Relaxed structures: ZrCoSi

Biaxial strain was applied to ZrCoSi in the (010) plane. Positive strain is tensile. The atoms and the rest of the lattice relaxed, so that the only stress is the imposed one.

ZrCoSi (Pnma), relaxed in optPBE-vdW (VASP):
{"group": "Pnma", "cell": {"a": 6.495, "b": 3.872, "c": 7.14}, "sites": [["Co", "4c", 0.144, 0.25, 0.43], ["Si", "4c", 0.2179, 0.75, 0.6032], ["Zr", "4c", 0.0061, 0.25, 0.8053]]}

ZrCoSi (Pnma), relaxed in AM05 (VASP):
{"group": "Pnma", "cell": {"a": 6.406, "b": 3.819, "c": 7.032}, "sites": [["Co", "4c", 0.1441, 0.25, 0.4305], ["Si", "4c", 0.2165, 0.75, 0.6036], ["Zr", "4c", 0.0056, 0.25, 0.8059]]}

ZrCoSi (Pnma), relaxed in r2SCAN+rVV10 (our DFT code):
{"group": "Pnma", "cell": {"a": 6.439, "b": 3.835, "c": 7.059}, "sites": [["Co", "4c", 0.1423, 0.25, 0.4307], ["Si", "4c", 0.2168, 0.75, 0.6026], ["Zr", "4c", 0.0052, 0.25, 0.8049]]}

ZrCoSi (Pnma), relaxed in HSE06 (our DFT code):
{"group": "Pnma", "cell": {"a": 6.44, "b": 3.832, "c": 7.04}, "sites": [["Co", "4c", 0.1371, 0.25, 0.4313], ["Si", "4c", 0.2191, 0.75, 0.6009], ["Zr", "4c", 0.0048, 0.25, 0.8017]]}

ZrCoSi (Pnma), -1.2% biaxial strain in the (010) plane, relaxed in r2SCAN (our DFT code):
{"group": "Pnma", "cell": {"a": 6.377, "b": 3.881, "c": 6.991}, "sites": [["Co", "4c", 0.1437, 0.25, 0.4313], ["Si", "4c", 0.2165, 0.75, 0.6029], ["Zr", "4c", 0.0035, 0.25, 0.8043]]}

ZrCoSi (Pnma), -1.2% biaxial strain in the (010) plane, relaxed in PBEsol (our DFT code):
{"group": "Pnma", "cell": {"a": 6.334, "b": 3.862, "c": 6.956}, "sites": [["Co", "4c", 0.1455, 0.25, 0.4312], ["Si", "4c", 0.2162, 0.75, 0.6041], ["Zr", "4c", 0.004, 0.25, 0.8057]]}

ZrCoSi (Pnma), -1.2% biaxial strain in the (010) plane, relaxed in optPBE-vdW (VASP):
{"group": "Pnma", "cell": {"a": 6.417, "b": 3.913, "c": 7.055}, "sites": [["Co", "4c", 0.1456, 0.25, 0.4305], ["Si", "4c", 0.2175, 0.75, 0.6034], ["Zr", "4c", 0.0042, 0.25, 0.8048]]}

ZrCoSi (Pnma), -1.2% biaxial strain in the (010) plane, relaxed in r2SCAN+rVV10 (our DFT code):
{"group": "Pnma", "cell": {"a": 6.362, "b": 3.873, "c": 6.975}, "sites": [["Co", "4c", 0.1438, 0.25, 0.4312], ["Si", "4c", 0.2165, 0.75, 0.6031], ["Zr", "4c", 0.0036, 0.25, 0.8045]]}

ZrCoSi (Pnma), -1.2% biaxial strain in the (010) plane, relaxed in HSE06 (our DFT code):
{"group": "Pnma", "cell": {"a": 6.363, "b": 3.867, "c": 6.954}, "sites": [["Co", "4c", 0.1386, 0.25, 0.4317], ["Si", "4c", 0.219, 0.75, 0.6018], ["Zr", "4c", 0.0035, 0.25, 0.8016]]}

ZrCoSi (Pnma), +1.2% biaxial strain in the (010) plane, relaxed in r2SCAN (our DFT code):
{"group": "Pnma", "cell": {"a": 6.531, "b": 3.808, "c": 7.161}, "sites": [["Co", "4c", 0.1408, 0.25, 0.4302], ["Si", "4c", 0.217, 0.75, 0.6018], ["Zr", "4c", 0.0066, 0.25, 0.805]]}

ZrCoSi (Pnma), +1.2% biaxial strain in the (010) plane, relaxed in PBEsol (our DFT code):
{"group": "Pnma", "cell": {"a": 6.488, "b": 3.782, "c": 7.124}, "sites": [["Co", "4c", 0.1426, 0.25, 0.4301], ["Si", "4c", 0.2169, 0.75, 0.6037], ["Zr", "4c", 0.0077, 0.25, 0.8069]]}

ZrCoSi (Pnma), +1.2% biaxial strain in the (010) plane, relaxed in optPBE-vdW (VASP):
{"group": "Pnma", "cell": {"a": 6.573, "b": 3.831, "c": 7.227}, "sites": [["Co", "4c", 0.1425, 0.25, 0.4293], ["Si", "4c", 0.2184, 0.75, 0.6031], ["Zr", "4c", 0.008, 0.25, 0.806]]}

ZrCoSi (Pnma), +1.2% biaxial strain in the (010) plane, relaxed in r2SCAN+rVV10 (our DFT code):
{"group": "Pnma", "cell": {"a": 6.517, "b": 3.798, "c": 7.144}, "sites": [["Co", "4c", 0.141, 0.25, 0.4302], ["Si", "4c", 0.2171, 0.75, 0.6021], ["Zr", "4c", 0.0068, 0.25, 0.8053]]}

ZrCoSi (Pnma), +1.2% biaxial strain in the (010) plane, relaxed in HSE06 (our DFT code):
{"group": "Pnma", "cell": {"a": 6.517, "b": 3.799, "c": 7.123}, "sites": [["Co", "4c", 0.1357, 0.25, 0.4308], ["Si", "4c", 0.2192, 0.75, 0.6002], ["Zr", "4c", 0.006, 0.25, 0.8018]]}

ZrCoSi (Pnma), +2.4% biaxial strain in the (010) plane, relaxed in r2SCAN (our DFT code):
{"group": "Pnma", "cell": {"a": 6.609, "b": 3.77, "c": 7.246}, "sites": [["Co", "4c", 0.1394, 0.25, 0.4297], ["Si", "4c", 0.2173, 0.75, 0.6015], ["Zr", "4c", 0.0081, 0.25, 0.8056]]}

ZrCoSi (Pnma), +2.4% biaxial strain in the (010) plane, relaxed in PBEsol (our DFT code):
{"group": "Pnma", "cell": {"a": 6.565, "b": 3.739, "c": 7.209}, "sites": [["Co", "4c", 0.1412, 0.25, 0.4295], ["Si", "4c", 0.2174, 0.75, 0.6037], ["Zr", "4c", 0.0096, 0.25, 0.8079]]}

ZrCoSi (Pnma), +2.4% biaxial strain in the (010) plane, relaxed in optPBE-vdW (VASP):
{"group": "Pnma", "cell": {"a": 6.651, "b": 3.788, "c": 7.312}, "sites": [["Co", "4c", 0.1412, 0.25, 0.4288], ["Si", "4c", 0.219, 0.75, 0.6032], ["Zr", "4c", 0.01, 0.25, 0.8069]]}

ZrCoSi (Pnma), +2.4% biaxial strain in the (010) plane, relaxed in AM05 (VASP):
{"group": "Pnma", "cell": {"a": 6.56, "b": 3.736, "c": 7.2}, "sites": [["Co", "4c", 0.1412, 0.25, 0.4294], ["Si", "4c", 0.2174, 0.75, 0.6036], ["Zr", "4c", 0.0095, 0.25, 0.8076]]}

ZrCoSi (Pnma), +2.4% biaxial strain in the (010) plane, relaxed in r2SCAN+rVV10 (our DFT code):
{"group": "Pnma", "cell": {"a": 6.594, "b": 3.761, "c": 7.229}, "sites": [["Co", "4c", 0.1397, 0.25, 0.4296], ["Si", "4c", 0.2174, 0.75, 0.6018], ["Zr", "4c", 0.0084, 0.25, 0.8059]]}

ZrCoSi (Pnma), +2.4% biaxial strain in the (010) plane, relaxed in HSE06 (our DFT code):
{"group": "Pnma", "cell": {"a": 6.595, "b": 3.765, "c": 7.207}, "sites": [["Co", "4c", 0.1343, 0.25, 0.4303], ["Si", "4c", 0.2192, 0.75, 0.5996], ["Zr", "4c", 0.0072, 0.25, 0.8021]]}

ZrCoSi (Pnma), +2.4% biaxial strain in the (010) plane, other dimensions held, relaxed in r2SCAN (our DFT code):
{"group": "Pnma", "cell": {"a": 6.609, "b": 3.844, "c": 7.246}, "sites": [["Co", "4c", 0.1392, 0.25, 0.4305], ["Si", "4c", 0.2172, 0.75, 0.6007], ["Zr", "4c", 0.0061, 0.25, 0.8035]]}

ZrCoSi (Pnma), +2.4% biaxial strain in the (010) plane, other dimensions held, relaxed in PBEsol (our DFT code):
{"group": "Pnma", "cell": {"a": 6.565, "b": 3.821, "c": 7.209}, "sites": [["Co", "4c", 0.1412, 0.25, 0.4302], ["Si", "4c", 0.2171, 0.75, 0.6026], ["Zr", "4c", 0.0072, 0.25, 0.8054]]}

ZrCoSi (Pnma), +2.4% biaxial strain in the (010) plane, other dimensions held, relaxed in optPBE-vdW (VASP):
{"group": "Pnma", "cell": {"a": 6.651, "b": 3.872, "c": 7.312}, "sites": [["Co", "4c", 0.1411, 0.25, 0.4294], ["Si", "4c", 0.2187, 0.75, 0.602], ["Zr", "4c", 0.0075, 0.25, 0.8044]]}

ZrCoSi (Pnma), +2.4% biaxial strain in the (010) plane, other dimensions held, relaxed in r2SCAN+rVV10 (our DFT code):
{"group": "Pnma", "cell": {"a": 6.594, "b": 3.835, "c": 7.229}, "sites": [["Co", "4c", 0.1394, 0.25, 0.4304], ["Si", "4c", 0.2173, 0.75, 0.601], ["Zr", "4c", 0.0063, 0.25, 0.8038]]}

ZrCoSi (Pnma), +2.4% biaxial strain in the (010) plane, other dimensions held, relaxed in HSE06 (our DFT code):
{"group": "Pnma", "cell": {"a": 6.595, "b": 3.833, "c": 7.207}, "sites": [["Co", "4c", 0.1338, 0.25, 0.4314], ["Si", "4c", 0.2194, 0.75, 0.599], ["Zr", "4c", 0.0057, 0.25, 0.8003]]}
